Orthorhombic SrLaAgSTe2 from first principles

The starting structure is a calculated one from the Open Quantum Materials Database.

How was it computed?
HSE06: hybrid DFT, gave the structure
r2SCAN: meta-GGA DFT, relaxed for itself
PET-MAD-S 1.6+D3(BJ): machine-learned potential, relaxed for itself

Computing times, on virtual CPUs of a shared AMD EPYC server
Method | k-points | One run
HSE06 | 6×6×3 | 67 s on 8 CPUs
r2SCAN | 6×6×3 | 1.7 min on 1 CPU
r2SCAN+D3(BJ)-ATM | 6×6×3 | 60 s on 1 CPU
HISS | 3×3×1 | 60 s on 1 CPU
PET-MAD-S 1.6+D3(BJ) | n/a | under 1 s on 1 CPU
One run is the wall time to compute the 12-atom cell from scratch, at fixed geometry with those k-points, plus any analysis of its bands, orbitals and charges, which differs between methods.

Spin-orbit coupling is left out of the properties listed below, though the crystal holds Te. The formation energy's elemental references include the S8 molecule.

Where are the atoms?
data_SrLaAgSTe2
_symmetry_space_group_name_H-M 'Cmcm'
_symmetry_Int_Tables_number 63
_cell_length_a 4.463
_cell_length_b 14.603
_cell_length_c 10.933
_cell_angle_alpha 90
_cell_angle_beta 90
_cell_angle_gamma 90
loop_
_atom_site_label
_atom_site_fract_x
_atom_site_fract_y
_atom_site_fract_z
S1 0 0.0772 0.75
Sr1 0 0.2747 0.25
Ag1 0 0.5202 0.25
Te1 0 0.651 0.0636
La1 0 0 0

What does the calculation predict?
Property | HSE06 | r2SCAN | PET-MAD-S 1.6+D3(BJ)
Band gap (eV) | 1.60 | 1.35 | n/a
Formation energy (eV/atom) | −1.587 | −1.628 | −1.674
Volume per atom (Å³) | 29.69 | 29.87 | 28.99
Bulk modulus (GPa) | n/a | n/a | 46
Harmonic-mean electron mass (m_e) | n/a | 0.615 | n/a
Harmonic-mean hole mass (m_e) | n/a | 0.58 | n/a

In HSE06 the gap is indirect. PBEsol in a DFT program disagrees on the band gap, giving 0.87 eV.

What is known of its stability?
At 0 K, PBEsol in a DFT program finds no imaginary vibration at the zone centre.